Relaxed structures: Ti2WMoAl12

Hydrostatic pressure was applied to Ti2WMoAl12. The atoms and the lattice relaxed at each pressure.

Ti2WMoAl12 (I4/mmm), at 3 GPa, relaxed in PBEsol (VASP):
{"group": "I4/mmm", "cell": {"a": 5.322, "c": 16.678}, "sites": [["Al", "4c", 0, 0.5, 0], ["Al", "4e", 0, 0, 0.25], ["Al", "16m", 0.2499, 0.2499, 0.1258], ["Mo", "2a", 0, 0, 0], ["Ti", "4d", 0, 0.5, 0.25], ["W", "2b", 0, 0, 0.5]]}

Ti2WMoAl12 (I4/mmm), at 6 GPa, relaxed in PBEsol (VASP):
{"group": "I4/mmm", "cell": {"a": 5.287, "c": 16.562}, "sites": [["Al", "4c", 0, 0.5, 0], ["Al", "4e", 0, 0, 0.25], ["Al", "16m", 0.2499, 0.2499, 0.1259], ["Mo", "2a", 0, 0, 0], ["Ti", "4d", 0, 0.5, 0.25], ["W", "2b", 0, 0, 0.5]]}

Ti2WMoAl12 (I4/mmm), at 9 GPa, relaxed in PBEsol (VASP):
{"group": "I4/mmm", "cell": {"a": 5.254, "c": 16.456}, "sites": [["Al", "4c", 0, 0.5, 0], ["Al", "4e", 0, 0, 0.25], ["Al", "16m", 0.2499, 0.2499, 0.126], ["Mo", "2a", 0, 0, 0], ["Ti", "4d", 0, 0.5, 0.25], ["W", "2b", 0, 0, 0.5]]}
